Relaxed structures: BaCuZn2

Films of BaCuZn2 with (11-20) faces were cut to different thicknesses. Each has the bulk's composition, and bare surfaces. Indices refer to the conventional cell of the ordered crystal (R-3m). The in-plane lattice was held at the bulk's, and all atoms relaxed.

BaCuZn2 (R-3m), relaxed in WC (SIESTA):
{"group": "R-3m", "cell": {"a": 4.287, "c": 17.061}, "sites": [["Ba", "3a", 0, 0, 0], ["Cu", "3b", 0, 0, 0.5], ["Zn", "6c", 0, 0, 0.1917]]}

The (11-20) surface of BaCuZn2 (R-3m), 4.3 Å film, relaxed in r2SCAN (our DFT code):
8
Lattice="6.3631 0.0335 0 -2.9382 6.8387 0 0 0 15.1335" pbc="T T F"
Ba -1.469 3.419 6.24
Zn 1.813 2.109 6.499
Zn 1.612 4.763 6.499
Cu 3.182 0.017 6.595
Cu 1.712 3.436 8.539
Zn 3.081 1.344 8.635
Zn 0.344 5.528 8.635
Ba 0 0 8.894

The (11-20) surface of BaCuZn2 (R-3m), 4.3 Å film, relaxed in PBEsol (our DFT code):
8
Lattice="6.2417 0.0002 0 -2.9176 6.7909 0 0 0 15.1335" pbc="T T F"
Ba -1.459 3.395 6.331
Zn 1.741 2.064 6.481
Zn 1.583 4.727 6.481
Cu 3.121 0 6.608
Cu 1.662 3.396 8.525
Zn 3.041 1.332 8.653
Zn 0.283 5.46 8.653
Ba 0 0 8.803

The (11-20) surface of BaCuZn2 (R-3m), 4.3 Å film, relaxed in WC (SIESTA):
8
Lattice="6.1995 -0.03 0 -2.9308 6.8216 0 0 0 15.1335" pbc="T T F"
Ba -1.465 3.411 6.426
Zn 1.702 2.065 6.491
Zn 1.566 4.727 6.491
Cu 3.1 -0.015 6.576
Zn 3.032 1.316 8.643
Cu 1.634 3.396 8.558
Zn 0.237 5.476 8.643
Ba 0 0 8.707

The (11-20) surface of BaCuZn2 (R-3m), 6.4 Å film, relaxed in r2SCAN (our DFT code):
12
Lattice="6.3631 0.0335 0 -2.9382 6.8387 0 0 0 17.2671" pbc="T T F"
Ba -1.469 3.419 6.12
Zn 1.901 2.117 6.544
Zn 1.524 4.755 6.544
Cu 3.182 0.017 6.77
Ba 0 0 8.634
Zn 3.343 1.572 8.634
Cu 1.712 3.436 8.634
Zn 0.082 5.301 8.634
Cu 3.182 0.017 10.497
Zn 1.901 2.117 10.723
Zn 1.524 4.755 10.723
Ba -1.469 3.419 11.147

The (11-20) surface of BaCuZn2 (R-3m), 6.4 Å film, relaxed in PBEsol (our DFT code):
12
Lattice="6.2417 0.0002 0 -2.9176 6.7909 0 0 0 17.2671" pbc="T T F"
Ba -1.459 3.395 6.208
Zn 1.829 2.085 6.536
Zn 1.495 4.706 6.536
Cu 3.121 0 6.747
Ba 0 0 8.634
Zn 3.269 1.523 8.634
Cu 1.662 3.396 8.634
Zn 0.055 5.268 8.634
Cu 3.121 0 10.52
Zn 1.829 2.085 10.731
Zn 1.495 4.706 10.731
Ba -1.459 3.395 11.06

The (11-20) surface of BaCuZn2 (R-3m), 6.4 Å film, relaxed in WC (SIESTA):
12
Lattice="6.1995 -0.03 0 -2.9308 6.8216 0 0 0 17.2671" pbc="T T F"
Ba -1.465 3.411 6.331
Zn 1.758 2.072 6.521
Zn 1.51 4.72 6.521
Cu 3.1 -0.015 6.655
Ba 0 0 8.634
Zn 3.174 1.415 8.634
Cu 1.634 3.396 8.634
Zn 0.095 5.376 8.634
Cu 3.1 -0.015 10.612
Zn 1.758 2.072 10.746
Zn 1.51 4.72 10.746
Ba -1.465 3.411 10.936

The (11-20) surface of BaCuZn2 (R-3m), 8.5 Å film, relaxed in r2SCAN (our DFT code):
16
Lattice="6.3631 0.0335 0 -2.9382 6.8387 0 0 0 19.4007" pbc="T T F"
Ba -1.469 3.419 5.989
Zn 1.913 2.199 6.547
Zn 1.512 4.673 6.547
Cu 3.182 0.017 6.632
Ba 0 0 8.555
Zn 3.154 1.42 8.63
Zn 0.271 5.452 8.63
Cu 1.712 3.436 8.737
Cu 3.182 0.017 10.664
Zn 1.74 2.033 10.771
Ba -1.469 3.419 10.846
Zn 1.685 4.839 10.771
Cu 1.712 3.436 12.769
Zn 2.981 1.254 12.854
Zn 0.444 5.619 12.854
Ba 0 0 13.412

The (11-20) surface of BaCuZn2 (R-3m), 8.5 Å film, relaxed in PBEsol (our DFT code):
16
Lattice="6.2417 0.0002 0 -2.9176 6.7909 0 0 0 19.4007" pbc="T T F"
Ba -1.459 3.395 6.149
Zn 1.823 2.141 6.549
Zn 1.501 4.65 6.549
Cu 3.121 0 6.639
Ba 0 0 8.56
Zn 3.109 1.39 8.646
Zn 0.215 5.401 8.646
Cu 1.662 3.396 8.72
Cu 3.121 0 10.681
Zn 1.674 2.005 10.755
Ba -1.459 3.395 10.84
Zn 1.651 4.786 10.755
Cu 1.662 3.396 12.762
Zn 2.96 1.255 12.851
Zn 0.364 5.536 12.851
Ba 0 0 13.252

The (11-20) surface of BaCuZn2 (R-3m), 8.5 Å film, relaxed in WC (SIESTA):
16
Lattice="6.1995 -0.03 0 -2.9308 6.8216 0 0 0 19.4007" pbc="T T F"
Ba -1.465 3.411 6.298
Zn 1.768 2.112 6.531
Zn 1.5 4.679 6.531
Cu 3.1 -0.015 6.618
Ba 0 0 8.569
Zn 3.087 1.361 8.649
Zn 0.182 5.43 8.649
Cu 1.634 3.396 8.701
Cu 3.1 -0.015 10.7
Zn 1.647 2.02 10.752
Ba -1.465 3.411 10.831
Zn 1.622 4.772 10.752
Cu 1.634 3.396 12.783
Zn 2.966 1.269 12.87
Zn 0.303 5.523 12.87
Ba 0 0 13.103
